Relaxed structures: Sc3SnCN

One point defect at a time was put into Sc3SnCN: Sc vacancy (next to 6 N); Sc-on-Sn antisite. The perfect cell has 36 atoms. Its lattice was held, and the atoms relaxed.

Sc3SnCN (P-3m1), relaxed in r2SCAN:
{"group": "P-3m1", "cell": {"a": 3.298, "c": 20.178}, "sites": [["C", "2d", "1/3", "2/3", 0.5714], ["N", "2d", "1/3", "2/3", 0.9343], ["Sc", "1a", 0, 0, 0], ["Sc", "1b", 0, 0, 0.5], ["Sc", "2d", "1/3", "2/3", 0.1208], ["Sc", "2d", "1/3", "2/3", 0.3745], ["Sn", "2c", 0, 0, 0.244]]}

Sc3SnCN (P-3m1), relaxed in r2SCAN+SOC:
{"group": "P-3m1", "cell": {"a": 3.298, "c": 20.175}, "sites": [["C", "2d", "1/3", "2/3", 0.5714], ["N", "2d", "1/3", "2/3", 0.9343], ["Sc", "1a", 0, 0, 0], ["Sc", "1b", 0, 0, 0.5], ["Sc", "2d", "1/3", "2/3", 0.1208], ["Sc", "2d", "1/3", "2/3", 0.3745], ["Sn", "2c", 0, 0, 0.2439]]}

A neutral Sc vacancy (next to 6 N) in Sc3SnCN (P-3m1), 36-atom cell, relaxed in r2SCAN:
{"group": "P-31m", "cell": {"a": 5.713, "c": 20.178}, "sites": [["C", "6k", 0, 0.3332, 0.5714], ["N", "6k", 0, 0.3636, 0.9308], ["Sc", "1b", 0, 0, 0.5], ["Sc", "2c", "1/3", "2/3", 0], ["Sc", "2d", "1/3", "2/3", 0.5], ["Sc", "6k", 0, 0.3195, 0.1173], ["Sc", "6k", 0, 0.3339, 0.3748], ["Sn", "2e", 0, 0, 0.2446], ["Sn", "4h", "1/3", "2/3", 0.2432]]}

A neutral Sc vacancy (next to 6 N) in Sc3SnCN (P-3m1), 36-atom cell, relaxed in PBEsol:
{"group": "P-31m", "cell": {"a": 5.655, "c": 20.049}, "sites": [["C", "6k", 0, 0.3332, 0.571], ["N", "6k", 0, 0.3625, 0.9307], ["Sc", "1b", 0, 0, 0.5], ["Sc", "2c", "1/3", "2/3", 0], ["Sc", "2d", "1/3", "2/3", 0.5], ["Sc", "6k", 0, 0.3192, 0.1175], ["Sc", "6k", 0, 0.3339, 0.3741], ["Sn", "2e", 0, 0, 0.2452], ["Sn", "4h", "1/3", "2/3", 0.2434]]}

A neutral Sc vacancy (next to 6 N) in Sc3SnCN (P-3m1), 36-atom cell, relaxed in r2SCAN+SOC:
{"group": "P-31m", "cell": {"a": 5.713, "c": 20.175}, "sites": [["C", "6k", 0, 0.3332, 0.5714], ["N", "6k", 0, 0.3636, 0.9308], ["Sc", "1b", 0, 0, 0.5], ["Sc", "2c", "1/3", "2/3", 0], ["Sc", "2d", "1/3", "2/3", 0.5], ["Sc", "6k", 0, 0.3195, 0.1173], ["Sc", "6k", 0, 0.3339, 0.3748], ["Sn", "2e", 0, 0, 0.2446], ["Sn", "4h", "1/3", "2/3", 0.2432]]}

A neutral Sc-on-Sn antisite in Sc3SnCN (P-3m1), 36-atom cell, relaxed in r2SCAN:
{"group": "P31m", "cell": {"a": 5.713, "c": 20.178}, "sites": [["C", "3c", 0, 0.3341, 0.5714], ["C", "3c", 0, 0.6701, 0.4282], ["N", "3c", 0, 0.3323, 0.9333], ["N", "3c", 0, 0.6644, 0.064], ["Sc", "1a", 0, 0, 0.2482], ["Sc", "1a", 0, 0, 0.5005], ["Sc", "1a", 0, 0, 0.9997], ["Sc", "2b", "1/3", "2/3", 0.0001], ["Sc", "2b", "1/3", "2/3", 0.5019], ["Sc", "3c", 0, 0.3329, 0.121], ["Sc", "3c", 0, 0.3463, 0.3764], ["Sc", "3c", 0, 0.6661, 0.8787], ["Sc", "3c", 0, 0.667, 0.6254], ["Sn", "1a", 0, 0, 0.7557], ["Sn", "2b", "1/3", "2/3", 0.2428], ["Sn", "2b", "1/3", "2/3", 0.7556]]}

A neutral Sc-on-Sn antisite in Sc3SnCN (P-3m1), 36-atom cell, relaxed in PBEsol:
{"group": "P31m", "cell": {"a": 5.655, "c": 20.049}, "sites": [["C", "3c", 0, 0.3301, 0.5714], ["C", "3c", 0, 0.6661, 0.429], ["N", "3c", 0, 0.3349, 0.9355], ["N", "3c", 0, 0.6674, 0.0666], ["Sc", "1a", 0, 0, 0.0002], ["Sc", "1a", 0, 0, 0.4995], ["Sc", "1a", 0, 0, 0.752], ["Sc", "2b", "1/3", "2/3", 0], ["Sc", "2b", "1/3", "2/3", 0.4985], ["Sc", "3c", 0, 0.3331, 0.374], ["Sc", "3c", 0, 0.3338, 0.1209], ["Sc", "3c", 0, 0.6546, 0.6245], ["Sc", "3c", 0, 0.6649, 0.8793], ["Sn", "1a", 0, 0, 0.2445], ["Sn", "2b", "1/3", "2/3", 0.2446], ["Sn", "2b", "1/3", "2/3", 0.757]]}

A neutral Sc-on-Sn antisite in Sc3SnCN (P-3m1), 36-atom cell, relaxed in r2SCAN+SOC:
{"group": "P31m", "cell": {"a": 5.713, "c": 20.175}, "sites": [["C", "3c", 0, 0.3341, 0.5714], ["C", "3c", 0, 0.6701, 0.4283], ["N", "3c", 0, 0.3323, 0.9332], ["N", "3c", 0, 0.6644, 0.064], ["Sc", "1a", 0, 0, 0.2482], ["Sc", "1a", 0, 0, 0.5005], ["Sc", "1a", 0, 0, 0.9996], ["Sc", "2b", "1/3", "2/3", 0.0001], ["Sc", "2b", "1/3", "2/3", 0.502], ["Sc", "3c", 0, 0.3329, 0.121], ["Sc", "3c", 0, 0.3463, 0.3764], ["Sc", "3c", 0, 0.6661, 0.8787], ["Sc", "3c", 0, 0.667, 0.6254], ["Sn", "1a", 0, 0, 0.7557], ["Sn", "2b", "1/3", "2/3", 0.2428], ["Sn", "2b", "1/3", "2/3", 0.7556]]}
